Relaxed structures: TiZrNTe2

Sheets with different numbers of (0001) layers were taken from layered TiZrNTe2, stacked as in the bulk. Each sheet stands free in vacuum, and its atoms and in-plane lattice relaxed.

A sheet of TiZrNTe2 (R3m), 1 layer, relaxed in PBE+D3(BJ):
5
Lattice="3.3691 0 0 -1.6845 2.9177 0 0 0 19.3954" pbc="T T F"
Te 0 1.945 6.498
Ti 1.685 0.973 8.516
N 0 0 9.496
Zr 0 1.945 10.687
Te 1.685 0.973 12.896

A sheet of TiZrNTe2 (R3m), 2 layers, relaxed in PBE+D3(BJ):
10
Lattice="3.3677 0 0 -1.6838 2.9165 0 0 0 29.2413" pbc="T T F"
Te 0 1.944 6.506
Ti 1.684 0.972 8.526
N 0 0 9.505
Zr 0 1.944 10.699
Te 1.684 0.972 12.902
Te 0 0 16.34
Ti 0 1.944 18.35
N 1.684 0.972 19.333
Zr 0 0 20.521
Te 0 1.944 22.733

A sheet of TiZrNTe2 (R3m), 3 layers, relaxed in PBE+D3(BJ):
15
Lattice="3.3671 0 0 -1.6835 2.916 0 0 0 39.0871" pbc="T T F"
Te 0 1.944 6.507
Ti 1.684 0.972 8.527
N 0 0 9.506
Zr 0 1.944 10.701
Te 1.684 0.972 12.905
Te 0 0 16.349
Ti 0 1.944 18.36
N 1.684 0.972 19.342
Zr 0 0 20.534
Te 0 1.944 22.739
Te 1.684 0.972 26.183
Ti 0 0 28.193
N 0 1.944 29.176
Zr 1.684 0.972 30.365
Te 0 0 32.577
